Crystal record: In2AuGaP4 (Pmm2)

The starting structure is that of GaAlP2 (P-4m2), with half of the Ga replaced by Au and Al replaced by In in one ordered arrangement.

How was it computed?
VASP relaxed the cell in PBEsol, with PBE PAW potentials (P, Ga_d, In_d, Au), a 450 eV cutoff, Gaussian smearing of 0.1 eV. A copy was also relaxed with the machine-learned potential PET-MAD-S 1.6.

Computing times, on virtual CPUs of a shared server
Method | k-points | One run
PBEsol (VASP) | 10×5×7 | 3.5 min on 1 CPU
PET-MAD-S 1.6 | n/a | under 1 s on 1 CPU
One run is the wall time to compute the 8-atom cell from scratch, at fixed geometry with those k-points, plus any analysis of its bands, orbitals and charges, which differs between methods.

The density of states is a broadened average over interpolated bands, and can be 20% or more from the value at the Fermi level itself. The formation energy's elemental references include orthorhombic P.

What does the calculation predict?
Property | Method and value
Formation energy (eV/atom) | PBEsol gives −0.079, PET-MAD-S 1.6 gives −0.175
Volume per atom (Å³) | PBEsol gives 22.77, PET-MAD-S 1.6 gives 23.09
Bulk modulus (GPa) | PET-MAD-S 1.6 gives 75
Density of states at E_F (states/eV per atom) | PBEsol gives 0.37

It has no band gap in PBEsol. The tight-binding model GFN1-xTB has no result, as it failed a test of convergence.

What is known of its stability?
At 0 K, PET-MAD-S 1.6 finds no imaginary vibration in a supercell of 32 atoms.

Where are the atoms?
The crystal is orthorhombic (Pmm2). Its primitive cell in JSON:
{"lattice_angstrom": [[0.0, 0.0, 4.03], [8.2024, 0.0, 0.0], [0.0, 5.5112, 0.0]], "species": ["P", "P", "P", "P", "Ga", "In", "In", "Au"], "fractional": [[0.5, 0.0, 0.7746], [0.0, 0.2478, 0.2228], [0.5, 0.5, 0.7729], [0.0, 0.7522, 0.2228], [0.0, 0.0, 0.0082], [0.5, 0.2485, 0.5004], [0.5, 0.7515, 0.5004], [0.0, 0.5, 0.9978]]}